Relaxed structures: Y2Sc3In2N7

Biaxial strain was applied to Y2Sc3In2N7 in the (0001) plane. Positive strain is tensile. The atoms and the rest of the lattice relaxed, so that the only stress is the imposed one.

Y2Sc3In2N7 (R3m), relaxed in HSE06:
{"group": "R3m", "cell": {"a": 3.302, "c": 55.752}, "sites": [["In", "3a", 0, 0, 0.2873], ["In", "3a", 0, 0, 0.8563], ["N", "3a", 0, 0, 0.069], ["N", "3a", 0, 0, 0.2137], ["N", "3a", 0, 0, 0.3565], ["N", "3a", 0, 0, 0.4988], ["N", "3a", 0, 0, 0.6449], ["N", "3a", 0, 0, 0.7871], ["N", "3a", 0, 0, 0.93], ["Sc", "3a", 0, 0, 0.0002], ["Sc", "3a", 0, 0, 0.1435], ["Sc", "3a", 0, 0, 0.7127], ["Y", "3a", 0, 0, 0.4281], ["Y", "3a", 0, 0, 0.5718]]}

Y2Sc3In2N7 (R3m), relaxed in PBEsol:
{"group": "R3m", "cell": {"a": 3.297, "c": 55.468}, "sites": [["In", "3a", 0, 0, 0.1438], ["In", "3a", 0, 0, 0.7125], ["N", "3a", 0, 0, 0.0701], ["N", "3a", 0, 0, 0.2129], ["N", "3a", 0, 0, 0.3548], ["N", "3a", 0, 0, 0.5015], ["N", "3a", 0, 0, 0.6434], ["N", "3a", 0, 0, 0.7862], ["N", "3a", 0, 0, 0.9311], ["Sc", "3a", 0, 0, 0.2873], ["Sc", "3a", 0, 0, 0.8566], ["Sc", "3a", 0, 0, 0.9997], ["Y", "3a", 0, 0, 0.4282], ["Y", "3a", 0, 0, 0.572]]}

Y2Sc3In2N7 (R3m), -1.5% biaxial strain in the (0001) plane, relaxed in HSE06:
{"group": "R3m", "cell": {"a": 3.253, "c": 56.165}, "sites": [["In", "3a", 0, 0, 0.2874], ["In", "3a", 0, 0, 0.8563], ["N", "3a", 0, 0, 0.069], ["N", "3a", 0, 0, 0.2136], ["N", "3a", 0, 0, 0.3566], ["N", "3a", 0, 0, 0.4988], ["N", "3a", 0, 0, 0.6449], ["N", "3a", 0, 0, 0.7871], ["N", "3a", 0, 0, 0.9301], ["Sc", "3a", 0, 0, 0.0003], ["Sc", "3a", 0, 0, 0.1434], ["Sc", "3a", 0, 0, 0.7127], ["Y", "3a", 0, 0, 0.428], ["Y", "3a", 0, 0, 0.5718]]}

Y2Sc3In2N7 (R3m), -1.5% biaxial strain in the (0001) plane, relaxed in PBEsol:
{"group": "R3m", "cell": {"a": 3.247, "c": 55.927}, "sites": [["In", "3a", 0, 0, 0.2875], ["In", "3a", 0, 0, 0.8562], ["N", "3a", 0, 0, 0.0689], ["N", "3a", 0, 0, 0.2137], ["N", "3a", 0, 0, 0.3566], ["N", "3a", 0, 0, 0.4985], ["N", "3a", 0, 0, 0.6452], ["N", "3a", 0, 0, 0.7871], ["N", "3a", 0, 0, 0.93], ["Sc", "3a", 0, 0, 0.0004], ["Sc", "3a", 0, 0, 0.1433], ["Sc", "3a", 0, 0, 0.7127], ["Y", "3a", 0, 0, 0.428], ["Y", "3a", 0, 0, 0.5718]]}

Y2Sc3In2N7 (R3m), -1.5% biaxial strain in the (0001) plane, relaxed in r2SCAN:
{"group": "R3m", "cell": {"a": 3.263, "c": 56.316}, "sites": [["In", "3a", 0, 0, 0.2875], ["In", "3a", 0, 0, 0.8562], ["N", "3a", 0, 0, 0.0689], ["N", "3a", 0, 0, 0.2136], ["N", "3a", 0, 0, 0.3566], ["N", "3a", 0, 0, 0.4987], ["N", "3a", 0, 0, 0.645], ["N", "3a", 0, 0, 0.7871], ["N", "3a", 0, 0, 0.9301], ["Sc", "3a", 0, 0, 0.0003], ["Sc", "3a", 0, 0, 0.1434], ["Sc", "3a", 0, 0, 0.7127], ["Y", "3a", 0, 0, 0.428], ["Y", "3a", 0, 0, 0.5718]]}

Y2Sc3In2N7 (R3m), -1.5% biaxial strain in the (0001) plane, relaxed in r2SCAN+D3(BJ):
{"group": "R3m", "cell": {"a": 3.251, "c": 56.113}, "sites": [["In", "3a", 0, 0, 0.2875], ["In", "3a", 0, 0, 0.8562], ["N", "3a", 0, 0, 0.0689], ["N", "3a", 0, 0, 0.2136], ["N", "3a", 0, 0, 0.3566], ["N", "3a", 0, 0, 0.4987], ["N", "3a", 0, 0, 0.645], ["N", "3a", 0, 0, 0.7871], ["N", "3a", 0, 0, 0.9301], ["Sc", "3a", 0, 0, 0.0003], ["Sc", "3a", 0, 0, 0.1434], ["Sc", "3a", 0, 0, 0.7127], ["Y", "3a", 0, 0, 0.428], ["Y", "3a", 0, 0, 0.5719]]}

Y2Sc3In2N7 (R3m), -3% biaxial strain in the (0001) plane, relaxed in HSE06:
{"group": "R3m", "cell": {"a": 3.203, "c": 56.585}, "sites": [["In", "3a", 0, 0, 0.2875], ["In", "3a", 0, 0, 0.8562], ["N", "3a", 0, 0, 0.0689], ["N", "3a", 0, 0, 0.2135], ["N", "3a", 0, 0, 0.3566], ["N", "3a", 0, 0, 0.4987], ["N", "3a", 0, 0, 0.645], ["N", "3a", 0, 0, 0.7871], ["N", "3a", 0, 0, 0.9301], ["Sc", "3a", 0, 0, 0.0004], ["Sc", "3a", 0, 0, 0.1434], ["Sc", "3a", 0, 0, 0.7127], ["Y", "3a", 0, 0, 0.428], ["Y", "3a", 0, 0, 0.5718]]}

Y2Sc3In2N7 (R3m), -3% biaxial strain in the (0001) plane, relaxed in PBEsol:
{"group": "R3m", "cell": {"a": 3.198, "c": 56.392}, "sites": [["In", "3a", 0, 0, 0.1439], ["In", "3a", 0, 0, 0.7124], ["N", "3a", 0, 0, 0.0699], ["N", "3a", 0, 0, 0.2129], ["N", "3a", 0, 0, 0.3547], ["N", "3a", 0, 0, 0.5016], ["N", "3a", 0, 0, 0.6433], ["N", "3a", 0, 0, 0.7864], ["N", "3a", 0, 0, 0.9312], ["Sc", "3a", 0, 0, 0.2873], ["Sc", "3a", 0, 0, 0.8567], ["Sc", "3a", 0, 0, 0.9995], ["Y", "3a", 0, 0, 0.4281], ["Y", "3a", 0, 0, 0.5721]]}

Y2Sc3In2N7 (R3m), -3% biaxial strain in the (0001) plane, relaxed in r2SCAN:
{"group": "R3m", "cell": {"a": 3.214, "c": 56.748}, "sites": [["In", "3a", 0, 0, 0.1438], ["In", "3a", 0, 0, 0.7125], ["N", "3a", 0, 0, 0.0698], ["N", "3a", 0, 0, 0.2129], ["N", "3a", 0, 0, 0.3549], ["N", "3a", 0, 0, 0.5013], ["N", "3a", 0, 0, 0.6434], ["N", "3a", 0, 0, 0.7865], ["N", "3a", 0, 0, 0.9311], ["Sc", "3a", 0, 0, 0.2873], ["Sc", "3a", 0, 0, 0.8567], ["Sc", "3a", 0, 0, 0.9996], ["Y", "3a", 0, 0, 0.4282], ["Y", "3a", 0, 0, 0.572]]}

Y2Sc3In2N7 (R3m), -3% biaxial strain in the (0001) plane, relaxed in r2SCAN+D3(BJ):
{"group": "R3m", "cell": {"a": 3.202, "c": 56.554}, "sites": [["In", "3a", 0, 0, 0.1438], ["In", "3a", 0, 0, 0.7124], ["N", "3a", 0, 0, 0.0698], ["N", "3a", 0, 0, 0.2129], ["N", "3a", 0, 0, 0.3549], ["N", "3a", 0, 0, 0.5013], ["N", "3a", 0, 0, 0.6434], ["N", "3a", 0, 0, 0.7865], ["N", "3a", 0, 0, 0.9312], ["Sc", "3a", 0, 0, 0.2873], ["Sc", "3a", 0, 0, 0.8567], ["Sc", "3a", 0, 0, 0.9996], ["Y", "3a", 0, 0, 0.4281], ["Y", "3a", 0, 0, 0.572]]}

Y2Sc3In2N7 (R3m), -4.5% biaxial strain in the (0001) plane, relaxed in HSE06:
{"group": "R3m", "cell": {"a": 3.154, "c": 57.016}, "sites": [["In", "3a", 0, 0, 0.2875], ["In", "3a", 0, 0, 0.8562], ["N", "3a", 0, 0, 0.0689], ["N", "3a", 0, 0, 0.2135], ["N", "3a", 0, 0, 0.3567], ["N", "3a", 0, 0, 0.4987], ["N", "3a", 0, 0, 0.6451], ["N", "3a", 0, 0, 0.7871], ["N", "3a", 0, 0, 0.9302], ["Sc", "3a", 0, 0, 0.0004], ["Sc", "3a", 0, 0, 0.1433], ["Sc", "3a", 0, 0, 0.7127], ["Y", "3a", 0, 0, 0.428], ["Y", "3a", 0, 0, 0.5718]]}

Y2Sc3In2N7 (R3m), -4.5% biaxial strain in the (0001) plane, relaxed in PBEsol:
{"group": "R3m", "cell": {"a": 3.149, "c": 56.871}, "sites": [["In", "3a", 0, 0, 0.2876], ["In", "3a", 0, 0, 0.8561], ["N", "3a", 0, 0, 0.0688], ["N", "3a", 0, 0, 0.2136], ["N", "3a", 0, 0, 0.3567], ["N", "3a", 0, 0, 0.4984], ["N", "3a", 0, 0, 0.6454], ["N", "3a", 0, 0, 0.787], ["N", "3a", 0, 0, 0.9302], ["Sc", "3a", 0, 0, 0.0006], ["Sc", "3a", 0, 0, 0.1432], ["Sc", "3a", 0, 0, 0.7127], ["Y", "3a", 0, 0, 0.4279], ["Y", "3a", 0, 0, 0.5719]]}

Y2Sc3In2N7 (R3m), -4.5% biaxial strain in the (0001) plane, relaxed in r2SCAN:
{"group": "R3m", "cell": {"a": 3.164, "c": 57.191}, "sites": [["In", "3a", 0, 0, 0.2876], ["In", "3a", 0, 0, 0.8561], ["N", "3a", 0, 0, 0.0688], ["N", "3a", 0, 0, 0.2135], ["N", "3a", 0, 0, 0.3567], ["N", "3a", 0, 0, 0.4986], ["N", "3a", 0, 0, 0.6451], ["N", "3a", 0, 0, 0.7871], ["N", "3a", 0, 0, 0.9303], ["Sc", "3a", 0, 0, 0.0005], ["Sc", "3a", 0, 0, 0.1433], ["Sc", "3a", 0, 0, 0.7127], ["Y", "3a", 0, 0, 0.428], ["Y", "3a", 0, 0, 0.5719]]}

Y2Sc3In2N7 (R3m), -4.5% biaxial strain in the (0001) plane, relaxed in r2SCAN+D3(BJ):
{"group": "R3m", "cell": {"a": 3.152, "c": 57.006}, "sites": [["In", "3a", 0, 0, 0.2876], ["In", "3a", 0, 0, 0.8561], ["N", "3a", 0, 0, 0.0688], ["N", "3a", 0, 0, 0.2134], ["N", "3a", 0, 0, 0.3567], ["N", "3a", 0, 0, 0.4986], ["N", "3a", 0, 0, 0.6451], ["N", "3a", 0, 0, 0.7871], ["N", "3a", 0, 0, 0.9303], ["Sc", "3a", 0, 0, 0.0005], ["Sc", "3a", 0, 0, 0.1433], ["Sc", "3a", 0, 0, 0.7127], ["Y", "3a", 0, 0, 0.4279], ["Y", "3a", 0, 0, 0.5719]]}

Y2Sc3In2N7 (R3m), -4.5% biaxial strain in the (0001) plane, other dimensions held, relaxed in HSE06:
{"group": "R3m", "cell": {"a": 3.154, "c": 55.751}, "sites": [["In", "3a", 0, 0, 0.2875], ["In", "3a", 0, 0, 0.8562], ["N", "3a", 0, 0, 0.0688], ["N", "3a", 0, 0, 0.2135], ["N", "3a", 0, 0, 0.3566], ["N", "3a", 0, 0, 0.4987], ["N", "3a", 0, 0, 0.645], ["N", "3a", 0, 0, 0.7872], ["N", "3a", 0, 0, 0.9302], ["Sc", "3a", 0, 0, 0.0004], ["Sc", "3a", 0, 0, 0.1434], ["Sc", "3a", 0, 0, 0.7127], ["Y", "3a", 0, 0, 0.428], ["Y", "3a", 0, 0, 0.5719]]}

Y2Sc3In2N7 (R3m), -4.5% biaxial strain in the (0001) plane, other dimensions held, relaxed in PBEsol:
{"group": "R3m", "cell": {"a": 3.149, "c": 55.468}, "sites": [["In", "3a", 0, 0, 0.2877], ["In", "3a", 0, 0, 0.8561], ["N", "3a", 0, 0, 0.0687], ["N", "3a", 0, 0, 0.2136], ["N", "3a", 0, 0, 0.3567], ["N", "3a", 0, 0, 0.4984], ["N", "3a", 0, 0, 0.6453], ["N", "3a", 0, 0, 0.7871], ["N", "3a", 0, 0, 0.9302], ["Sc", "3a", 0, 0, 0.0005], ["Sc", "3a", 0, 0, 0.1433], ["Sc", "3a", 0, 0, 0.7127], ["Y", "3a", 0, 0, 0.4279], ["Y", "3a", 0, 0, 0.5719]]}

Y2Sc3In2N7 (R3m), -4.5% biaxial strain in the (0001) plane, other dimensions held, relaxed in r2SCAN:
{"group": "R3m", "cell": {"a": 3.164, "c": 55.892}, "sites": [["In", "3a", 0, 0, 0.2876], ["In", "3a", 0, 0, 0.8561], ["N", "3a", 0, 0, 0.0688], ["N", "3a", 0, 0, 0.2134], ["N", "3a", 0, 0, 0.3566], ["N", "3a", 0, 0, 0.4986], ["N", "3a", 0, 0, 0.6451], ["N", "3a", 0, 0, 0.7872], ["N", "3a", 0, 0, 0.9303], ["Sc", "3a", 0, 0, 0.0004], ["Sc", "3a", 0, 0, 0.1434], ["Sc", "3a", 0, 0, 0.7126], ["Y", "3a", 0, 0, 0.428], ["Y", "3a", 0, 0, 0.5719]]}

Y2Sc3In2N7 (R3m), -4.5% biaxial strain in the (0001) plane, other dimensions held, relaxed in r2SCAN+D3(BJ):
{"group": "R3m", "cell": {"a": 3.152, "c": 55.678}, "sites": [["In", "3a", 0, 0, 0.2876], ["In", "3a", 0, 0, 0.8561], ["N", "3a", 0, 0, 0.0687], ["N", "3a", 0, 0, 0.2134], ["N", "3a", 0, 0, 0.3566], ["N", "3a", 0, 0, 0.4986], ["N", "3a", 0, 0, 0.6451], ["N", "3a", 0, 0, 0.7872], ["N", "3a", 0, 0, 0.9303], ["Sc", "3a", 0, 0, 0.0004], ["Sc", "3a", 0, 0, 0.1434], ["Sc", "3a", 0, 0, 0.7126], ["Y", "3a", 0, 0, 0.4279], ["Y", "3a", 0, 0, 0.5719]]}
